Relaxed structures: Al3B5N5P3

In Al3B5N5P3, every P atom was replaced by As or Sb. Each began in the structure of Al3B5N5P3, and the atoms and the lattice relaxed within its symmetry.

Al3B5N5P3 (P3m1), unstable to distortion according to a learned potential, relaxed in r2SCAN+rVV10 (VASP) (doubtful: the result may have an error that comes from the set-up or the analysis):
{"group": "P3m1", "cell": {"a": 2.744, "c": 25.826}, "sites": [["Al", "1a", 0, 0, 0.5305], ["Al", "1b", "1/3", "2/3", 0.1031], ["Al", "1b", "1/3", "2/3", 0.6228], ["B", "1a", 0, 0, 0.3153], ["B", "1a", 0, 0, 0.6903], ["B", "1a", 0, 0, 0.971], ["B", "1b", "1/3", "2/3", 0.4339], ["B", "1b", "1/3", "2/3", 0.7991], ["N", "1b", "1/3", "2/3", 0.3145], ["N", "1b", "1/3", "2/3", 0.4938], ["N", "1b", "1/3", "2/3", 0.9715], ["N", "1c", "2/3", "1/3", 0.42], ["N", "1c", "2/3", "1/3", 0.5832], ["P", "1b", "1/3", "2/3", 0.7255], ["P", "1c", "2/3", "1/3", 0.1859], ["P", "1c", "2/3", "1/3", 0.8396]]}

Al3B5N5P3 (P3m1), unstable to distortion according to a learned potential, relaxed in SCAN+rVV10 (VASP) (doubtful: the result may have an error that comes from the set-up or the analysis):
{"group": "P3m1", "cell": {"a": 2.74, "c": 25.878}, "sites": [["Al", "1a", 0, 0, 0.5317], ["Al", "1b", "1/3", "2/3", 0.1006], ["Al", "1b", "1/3", "2/3", 0.6237], ["B", "1a", 0, 0, 0.3142], ["B", "1a", 0, 0, 0.6909], ["B", "1a", 0, 0, 0.9706], ["B", "1b", "1/3", "2/3", 0.4354], ["B", "1b", "1/3", "2/3", 0.7992], ["N", "1b", "1/3", "2/3", 0.3135], ["N", "1b", "1/3", "2/3", 0.495], ["N", "1b", "1/3", "2/3", 0.9712], ["N", "1c", "2/3", "1/3", 0.4216], ["N", "1c", "2/3", "1/3", 0.584], ["P", "1b", "1/3", "2/3", 0.7259], ["P", "1c", "2/3", "1/3", 0.1829], ["P", "1c", "2/3", "1/3", 0.8395]]}

Al3B5N5As3 (P3m1), unstable to distortion according to a learned potential, relaxed in SCAN+rVV10 (VASP) (doubtful: the result may have an error that comes from the set-up or the analysis):
{"group": "P3m1", "cell": {"a": 2.793, "c": 26.483}, "sites": [["Al", "1a", 0, 0, 0.5265], ["Al", "1b", "1/3", "2/3", 0.1037], ["Al", "1b", "1/3", "2/3", 0.6166], ["As", "1b", "1/3", "2/3", 0.7235], ["As", "1c", "2/3", "1/3", 0.1908], ["As", "1c", "2/3", "1/3", 0.8434], ["B", "1a", 0, 0, 0.3187], ["B", "1a", 0, 0, 0.6831], ["B", "1a", 0, 0, 0.9739], ["B", "1b", "1/3", "2/3", 0.4349], ["B", "1b", "1/3", "2/3", 0.7992], ["N", "1b", "1/3", "2/3", 0.3177], ["N", "1b", "1/3", "2/3", 0.493], ["N", "1b", "1/3", "2/3", 0.974], ["N", "1c", "2/3", "1/3", 0.4212], ["N", "1c", "2/3", "1/3", 0.5798]]}

Al3B5N5Sb3 (P3m1), unstable to distortion according to a learned potential, relaxed in rev-vdW-DF2 (VASP) (doubtful: the result may have an error that comes from the set-up or the analysis):
{"group": "P3m1", "cell": {"a": 2.83, "c": 28.069}, "sites": [["Al", "1a", 0, 0, 0.509], ["Al", "1b", "1/3", "2/3", 0.0907], ["Al", "1b", "1/3", "2/3", 0.5946], ["B", "1a", 0, 0, 0.0142], ["B", "1a", 0, 0, 0.3137], ["B", "1a", 0, 0, 0.6559], ["B", "1b", "1/3", "2/3", 0.4217], ["B", "1b", "1/3", "2/3", 0.8216], ["N", "1b", "1/3", "2/3", 0.0112], ["N", "1b", "1/3", "2/3", 0.3123], ["N", "1b", "1/3", "2/3", 0.4765], ["N", "1c", "2/3", "1/3", 0.4085], ["N", "1c", "2/3", "1/3", 0.5586], ["Sb", "1b", "1/3", "2/3", 0.7314], ["Sb", "1c", "2/3", "1/3", 0.1898], ["Sb", "1c", "2/3", "1/3", 0.8902]]}

Al3B5N5Sb3 (P3m1), unstable to distortion according to a learned potential, relaxed in SCAN+rVV10 (VASP) (doubtful: the result may have an error that comes from the set-up or the analysis):
{"group": "P3m1", "cell": {"a": 2.813, "c": 28.142}, "sites": [["Al", "1a", 0, 0, 0.5094], ["Al", "1b", "1/3", "2/3", 0.0904], ["Al", "1b", "1/3", "2/3", 0.5941], ["B", "1a", 0, 0, 0.0153], ["B", "1a", 0, 0, 0.3139], ["B", "1a", 0, 0, 0.6554], ["B", "1b", "1/3", "2/3", 0.4232], ["B", "1b", "1/3", "2/3", 0.821], ["N", "1b", "1/3", "2/3", 0.0122], ["N", "1b", "1/3", "2/3", 0.3126], ["N", "1b", "1/3", "2/3", 0.4775], ["N", "1c", "2/3", "1/3", 0.4101], ["N", "1c", "2/3", "1/3", 0.5588], ["Sb", "1b", "1/3", "2/3", 0.7292], ["Sb", "1c", "2/3", "1/3", 0.1873], ["Sb", "1c", "2/3", "1/3", 0.8894]]}

Al3B5N5As3 (P3m1), held on the lattice of Al3B5N5P3, relaxed in r2SCAN+rVV10 (VASP) (doubtful: the result may have an error that comes from the set-up or the analysis):
{"group": "P3m1", "cell": {"a": 2.744, "c": 25.838}, "sites": [["Al", "1a", 0, 0, 0.5241], ["Al", "1b", "1/3", "2/3", 0.0995], ["Al", "1b", "1/3", "2/3", 0.6162], ["As", "1b", "1/3", "2/3", 0.7294], ["As", "1c", "2/3", "1/3", 0.1898], ["As", "1c", "2/3", "1/3", 0.8548], ["B", "1a", 0, 0, 0.314], ["B", "1a", 0, 0, 0.6835], ["B", "1a", 0, 0, 0.9799], ["B", "1b", "1/3", "2/3", 0.4286], ["B", "1b", "1/3", "2/3", 0.8076], ["N", "1b", "1/3", "2/3", 0.3128], ["N", "1b", "1/3", "2/3", 0.4881], ["N", "1b", "1/3", "2/3", 0.9797], ["N", "1c", "2/3", "1/3", 0.4145], ["N", "1c", "2/3", "1/3", 0.5773]]}

Al3B5N5As3 (P3m1), held on the lattice of Al3B5N5P3, relaxed in rev-vdW-DF2 (VASP) (doubtful: the result may have an error that comes from the set-up or the analysis):
{"group": "P3m1", "cell": {"a": 2.753, "c": 25.772}, "sites": [["Al", "1a", 0, 0, 0.5238], ["Al", "1b", "1/3", "2/3", 0.0962], ["Al", "1b", "1/3", "2/3", 0.6167], ["As", "1b", "1/3", "2/3", 0.7313], ["As", "1c", "2/3", "1/3", 0.189], ["As", "1c", "2/3", "1/3", 0.8588], ["B", "1a", 0, 0, 0.3125], ["B", "1a", 0, 0, 0.6836], ["B", "1a", 0, 0, 0.9824], ["B", "1b", "1/3", "2/3", 0.4268], ["B", "1b", "1/3", "2/3", 0.8101], ["N", "1b", "1/3", "2/3", 0.3112], ["N", "1b", "1/3", "2/3", 0.4866], ["N", "1b", "1/3", "2/3", 0.982], ["N", "1c", "2/3", "1/3", 0.4127], ["N", "1c", "2/3", "1/3", 0.5765]]}

Al3B5N5As3 (P3m1), held on the lattice of Al3B5N5P3, relaxed in SCAN+rVV10 (VASP) (doubtful: the result may have an error that comes from the set-up or the analysis):
{"group": "P3m1", "cell": {"a": 2.74, "c": 25.878}, "sites": [["Al", "1a", 0, 0, 0.5244], ["Al", "1b", "1/3", "2/3", 0.0998], ["Al", "1b", "1/3", "2/3", 0.6162], ["As", "1b", "1/3", "2/3", 0.7296], ["As", "1c", "2/3", "1/3", 0.1895], ["As", "1c", "2/3", "1/3", 0.8553], ["B", "1a", 0, 0, 0.314], ["B", "1a", 0, 0, 0.6827], ["B", "1a", 0, 0, 0.9799], ["B", "1b", "1/3", "2/3", 0.4289], ["B", "1b", "1/3", "2/3", 0.8075], ["N", "1b", "1/3", "2/3", 0.3128], ["N", "1b", "1/3", "2/3", 0.4881], ["N", "1b", "1/3", "2/3", 0.9796], ["N", "1c", "2/3", "1/3", 0.4148], ["N", "1c", "2/3", "1/3", 0.5769]]}
